Relaxed structures: C4O2Se4

Hydrostatic pressure was applied to C4O2Se4. The atoms and the lattice relaxed at each pressure.

C4O2Se4 (P21/c), relaxed in BEEF-vdW (VASP):
{"group": "P2_1/c", "cell": {"a": 4.413, "b": 12.418, "c": 8.339, "beta": 97.61}, "sites": [["C", "4e", 0.1477, 0.5784, 0.2325], ["C", "4e", 0.4976, 0.5486, 0.5364], ["O", "4e", 0.0168, 0.1135, 0.3835], ["Se", "4e", 0.2879, 0.6658, 0.4239], ["Se", "4e", 0.3049, 0.0695, 0.7485]]}

C4O2Se4 (P21/c), relaxed in r2SCAN+D3(BJ)-ATM (our DFT code):
{"group": "P2_1/c", "cell": {"a": 4.063, "b": 12.012, "c": 7.902, "beta": 94.17}, "sites": [["C", "4e", 0.1372, 0.5754, 0.2251], ["C", "4e", 0.4989, 0.551, 0.5354], ["O", "4e", 0.0364, 0.1093, 0.3928], ["Se", "4e", 0.2884, 0.6692, 0.4149], ["Se", "4e", 0.3015, 0.076, 0.7454]]}

C4O2Se4 (P21/c), relaxed in LDA (CP2K):
{"group": "P2_1/c", "cell": {"a": 3.944, "b": 11.499, "c": 7.705, "beta": 93.94}, "sites": [["C", "4e", 0.1235, 0.5757, 0.2215], ["C", "4e", 0.4951, 0.553, 0.5367], ["O", "4e", 0.0595, 0.1108, 0.3996], ["Se", "4e", 0.2681, 0.6745, 0.4146], ["Se", "4e", 0.3035, 0.0801, 0.7388]]}

C4O2Se4 (P21/c), at 1.5 GPa, relaxed in HSE06+D3 (VASP):
{"group": "P2_1/c", "cell": {"a": 3.952, "b": 11.554, "c": 7.887, "beta": 95.12}, "sites": [["C", "4e", 0.1238, 0.5774, 0.2266], ["C", "4e", 0.4982, 0.053, 0.9652], ["O", "4e", 0.0613, 0.1125, 0.3917], ["Se", "4e", 0.2857, 0.6752, 0.4129], ["Se", "4e", 0.2896, 0.0786, 0.7457]]}

C4O2Se4 (P21/c), at 1.5 GPa, relaxed in rVV10 (our DFT code):
{"group": "P2_1/c", "cell": {"a": 3.92, "b": 11.39, "c": 7.815, "beta": 93.83}, "sites": [["C", "4e", 0.1047, 0.5805, 0.2268], ["C", "4e", 0.4996, 0.0539, 0.9637], ["O", "4e", 0.0915, 0.1154, 0.3883], ["Se", "4e", 0.2775, 0.6815, 0.4174], ["Se", "4e", 0.2912, 0.0798, 0.7393]]}

C4O2Se4 (P21/c), at 1.5 GPa, relaxed in r2SCAN+D3(BJ) (our DFT code):
{"group": "P2_1/c", "cell": {"a": 3.882, "b": 11.338, "c": 7.878, "beta": 95.12}, "sites": [["C", "4e", 0.1018, 0.5808, 0.2303], ["C", "4e", 0.4959, 0.0541, 0.9647], ["O", "4e", 0.0949, 0.1159, 0.3847], ["Se", "4e", 0.2784, 0.0786, 0.7452], ["Se", "4e", 0.2837, 0.6805, 0.4166]]}

C4O2Se4 (P21/c), at 1.5 GPa, relaxed in BEEF-vdW (VASP):
{"group": "P2_1/c", "cell": {"a": 4.058, "b": 11.925, "c": 8.009, "beta": 94.45}, "sites": [["C", "4e", 0.1311, 0.5791, 0.2292], ["C", "4e", 0.4987, 0.0514, 0.9643], ["O", "4e", 0.0486, 0.1145, 0.387], ["Se", "4e", 0.2908, 0.6732, 0.4184], ["Se", "4e", 0.2948, 0.075, 0.7456]]}

C4O2Se4 (P21/c), at 1.5 GPa, relaxed in r2SCAN+D3(BJ)-ATM (our DFT code):
{"group": "P2_1/c", "cell": {"a": 3.897, "b": 11.54, "c": 7.772, "beta": 93.42}, "sites": [["C", "4e", 0.1183, 0.578, 0.2265], ["C", "4e", 0.4993, 0.0532, 0.9643], ["O", "4e", 0.0705, 0.1126, 0.3898], ["Se", "4e", 0.2849, 0.6765, 0.4149], ["Se", "4e", 0.2935, 0.0786, 0.7429]]}

C4O2Se4 (P21/c), at 1.5 GPa, relaxed in LDA (CP2K):
{"group": "P2_1/c", "cell": {"a": 3.804, "b": 11.103, "c": 7.653, "beta": 93.81}, "sites": [["C", "4e", 0.1016, 0.5794, 0.2258], ["C", "4e", 0.4996, 0.555, 0.5365], ["O", "4e", 0.0987, 0.1149, 0.3925], ["Se", "4e", 0.2695, 0.6822, 0.4157], ["Se", "4e", 0.2898, 0.0815, 0.7384]]}

C4O2Se4 (P21/c), at 3 GPa, relaxed in HSE06+D3 (VASP):
{"group": "P2_1/c", "cell": {"a": 3.826, "b": 11.138, "c": 7.876, "beta": 95.94}, "sites": [["C", "4e", 0.0986, 0.581, 0.2299], ["C", "4e", 0.4951, 0.055, 0.9652], ["O", "4e", 0.1027, 0.1167, 0.3869], ["Se", "4e", 0.2737, 0.08, 0.7454], ["Se", "4e", 0.2807, 0.6824, 0.4142]]}

C4O2Se4 (P21/c), at 3 GPa, relaxed in rVV10 (our DFT code):
{"group": "P2_1/c", "cell": {"a": 3.875, "b": 10.845, "c": 7.886, "beta": 97.55}, "sites": [["C", "4e", 0.0532, 0.594, 0.2414], ["C", "4e", 0.4883, 0.0558, 0.9614], ["O", "4e", 0.1711, 0.1324, 0.3675], ["Se", "4e", 0.2447, 0.0734, 0.7374], ["Se", "4e", 0.2823, 0.6952, 0.4294]]}

C4O2Se4 (P21/c), at 3 GPa, relaxed in r2SCAN+D3(BJ) (our DFT code):
{"group": "P2_1/c", "cell": {"a": 3.86, "b": 10.77, "c": 7.887, "beta": 98.77}, "sites": [["C", "4e", 0.0458, 0.597, 0.2474], ["C", "4e", 0.4843, 0.0557, 0.9606], ["O", "4e", 0.1813, 0.137, 0.3597], ["Se", "4e", 0.2265, 0.0698, 0.7406], ["Se", "4e", 0.2862, 0.6949, 0.4336]]}

C4O2Se4 (P21/c), at 3 GPa, relaxed in BEEF-vdW (VASP):
{"group": "P2_1/c", "cell": {"a": 3.897, "b": 11.406, "c": 7.994, "beta": 95.53}, "sites": [["C", "4e", 0.1009, 0.5818, 0.2315], ["C", "4e", 0.4956, 0.0539, 0.9648], ["O", "4e", 0.0975, 0.1176, 0.3836], ["Se", "4e", 0.2774, 0.0782, 0.7454], ["Se", "4e", 0.2831, 0.6812, 0.4176]]}

C4O2Se4 (P21/c), at 3 GPa, relaxed in r2SCAN+D3(BJ)-ATM (our DFT code):
{"group": "P2_1/c", "cell": {"a": 3.86, "b": 10.801, "c": 7.92, "beta": 98.84}, "sites": [["C", "4e", 0.0477, 0.5965, 0.2468], ["C", "4e", 0.4844, 0.0556, 0.961], ["O", "4e", 0.178, 0.1363, 0.3608], ["Se", "4e", 0.2272, 0.0702, 0.7416], ["Se", "4e", 0.2869, 0.6943, 0.4325]]}

C4O2Se4 (P21/c), at 3 GPa, relaxed in LDA (CP2K):
{"group": "P2_1/c", "cell": {"a": 3.769, "b": 10.518, "c": 7.743, "beta": 97.45}, "sites": [["C", "4e", 0.0483, 0.5949, 0.2432], ["C", "4e", 0.4868, 0.0573, 0.9613], ["O", "4e", 0.1812, 0.1346, 0.3675], ["Se", "4e", 0.2388, 0.0744, 0.7376], ["Se", "4e", 0.28, 0.6981, 0.4291]]}

C4O2Se4 (P21/c), at 6 GPa, relaxed in HSE06+D3 (VASP):
{"group": "P2_1/c", "cell": {"a": 3.723, "b": 10.565, "c": 7.801, "beta": 97.85}, "sites": [["C", "4e", 0.0503, 0.5931, 0.2421], ["C", "4e", 0.4864, 0.0571, 0.9625], ["O", "4e", 0.1804, 0.1319, 0.3692], ["Se", "4e", 0.2352, 0.0751, 0.7411], ["Se", "4e", 0.2811, 0.6961, 0.4256]]}

C4O2Se4 (P21/c), at 6 GPa, relaxed in rVV10 (our DFT code):
{"group": "P2_1/c", "cell": {"a": 3.811, "b": 10.565, "c": 7.653, "beta": 97.08}, "sites": [["C", "4e", 0.0349, 0.5985, 0.2468], ["C", "4e", 0.487, 0.0566, 0.9587], ["O", "4e", 0.2022, 0.1383, 0.3595], ["Se", "4e", 0.236, 0.0706, 0.7302], ["Se", "4e", 0.278, 0.7007, 0.4364]]}

C4O2Se4 (P21/c), at 6 GPa, relaxed in r2SCAN+D3(BJ) (our DFT code):
{"group": "P2_1/c", "cell": {"a": 3.793, "b": 10.489, "c": 7.619, "beta": 97.74}, "sites": [["C", "4e", 0.0322, 0.5999, 0.2506], ["C", "4e", 0.485, 0.0566, 0.958], ["O", "4e", 0.2059, 0.1406, 0.3545], ["Se", "4e", 0.2251, 0.0685, 0.7328], ["Se", "4e", 0.2796, 0.6998, 0.439]]}

C4O2Se4 (P21/c), at 6 GPa, relaxed in BEEF-vdW (VASP):
{"group": "P2_1/c", "cell": {"a": 3.775, "b": 10.825, "c": 7.86, "beta": 96.8}, "sites": [["C", "4e", 0.0582, 0.5905, 0.2398], ["C", "4e", 0.4892, 0.0562, 0.9627], ["O", "4e", 0.1663, 0.1283, 0.3717], ["Se", "4e", 0.2478, 0.0762, 0.7406], ["Se", "4e", 0.2787, 0.693, 0.4252]]}

C4O2Se4 (P21/c), at 6 GPa, relaxed in r2SCAN+D3(BJ)-ATM (our DFT code):
{"group": "P2_1/c", "cell": {"a": 3.797, "b": 10.508, "c": 7.641, "beta": 97.82}, "sites": [["C", "4e", 0.0333, 0.5997, 0.2503], ["C", "4e", 0.485, 0.0565, 0.9582], ["O", "4e", 0.2042, 0.1403, 0.3549], ["Se", "4e", 0.2254, 0.0686, 0.7334], ["Se", "4e", 0.28, 0.6994, 0.4386]]}

C4O2Se4 (P21/c), at 6 GPa, relaxed in LDA (CP2K):
{"group": "P2_1/c", "cell": {"a": 3.709, "b": 10.265, "c": 7.52, "beta": 96.49}, "sites": [["C", "4e", 0.0341, 0.5972, 0.247], ["C", "4e", 0.4873, 0.0582, 0.9592], ["O", "4e", 0.2064, 0.1372, 0.3617], ["Se", "4e", 0.2371, 0.0736, 0.7314], ["Se", "4e", 0.2733, 0.7028, 0.4341]]}
